Relaxed structures: MoWS4

Biaxial strain was applied to MoWS4 in the (0001) plane. Positive strain is tensile. The atoms and the rest of the lattice relaxed, so that the only stress is the imposed one.

MoWS4 (P-6m2), -2% biaxial strain in the (0001) plane, relaxed in LDA (GPAW):
{"group": "P-6m2", "cell": {"a": 3.059, "c": 12.186}, "sites": [["Mo", "1d", "1/3", "2/3", 0.5], ["S", "2g", 0, 0, 0.3709], ["S", "2h", "1/3", "2/3", 0.1301], ["W", "1a", 0, 0, 0]]}

MoWS4 (P-6m2), -2% biaxial strain in the (0001) plane, relaxed in optB88-vdW (CP2K):
{"group": "P-6m2", "cell": {"a": 3.135, "c": 12.615}, "sites": [["Mo", "1d", "1/3", "2/3", 0.5], ["S", "2g", 0, 0, 0.3732], ["S", "2h", "1/3", "2/3", 0.1266], ["W", "1a", 0, 0, 0]]}

MoWS4 (P-6m2), -1% biaxial strain in the (0001) plane, relaxed in LDA (GPAW):
{"group": "P-6m2", "cell": {"a": 3.09, "c": 12.134}, "sites": [["Mo", "1d", "1/3", "2/3", 0.5], ["S", "2g", 0, 0, 0.3712], ["S", "2h", "1/3", "2/3", 0.1296], ["W", "1a", 0, 0, 0]]}

MoWS4 (P-6m2), -1% biaxial strain in the (0001) plane, relaxed in optB88-vdW (CP2K):
{"group": "P-6m2", "cell": {"a": 3.167, "c": 12.557}, "sites": [["Mo", "1d", "1/3", "2/3", 0.5], ["S", "2g", 0, 0, 0.3735], ["S", "2h", "1/3", "2/3", 0.1263], ["W", "1a", 0, 0, 0]]}

MoWS4 (P-6m2), +1% biaxial strain in the (0001) plane, relaxed in LDA (GPAW):
{"group": "P-6m2", "cell": {"a": 3.153, "c": 12.033}, "sites": [["Mo", "1d", "1/3", "2/3", 0.5], ["S", "2g", 0, 0, 0.372], ["S", "2h", "1/3", "2/3", 0.1288], ["W", "1a", 0, 0, 0]]}

MoWS4 (P-6m2), +1% biaxial strain in the (0001) plane, relaxed in optB88-vdW (CP2K):
{"group": "P-6m2", "cell": {"a": 3.231, "c": 12.447}, "sites": [["Mo", "1d", "1/3", "2/3", 0.5], ["S", "2g", 0, 0, 0.374], ["S", "2h", "1/3", "2/3", 0.1257], ["W", "1a", 0, 0, 0]]}

MoWS4 (P-6m2), +2% biaxial strain in the (0001) plane, relaxed in optB88-vdW (CP2K):
{"group": "P-6m2", "cell": {"a": 3.263, "c": 12.395}, "sites": [["Mo", "1d", "1/3", "2/3", 0.5], ["S", "2g", 0, 0, 0.3743], ["S", "2h", "1/3", "2/3", 0.1254], ["W", "1a", 0, 0, 0]]}

MoWS4 (P-6m2), +2% biaxial strain in the (0001) plane, other dimensions held, relaxed in LDA (GPAW):
{"group": "P-6m2", "cell": {"a": 3.184, "c": 12.081}, "sites": [["Mo", "1d", "1/3", "2/3", 0.5], ["S", "2g", 0, 0, 0.3733], ["S", "2h", "1/3", "2/3", 0.1274], ["W", "1a", 0, 0, 0]]}

MoWS4 (P-6m2), +2% biaxial strain in the (0001) plane, other dimensions held, relaxed in optB88-vdW (CP2K):
{"group": "P-6m2", "cell": {"a": 3.263, "c": 12.502}, "sites": [["Mo", "1d", "1/3", "2/3", 0.5], ["S", "2g", 0, 0, 0.3753], ["S", "2h", "1/3", "2/3", 0.1244], ["W", "1a", 0, 0, 0]]}
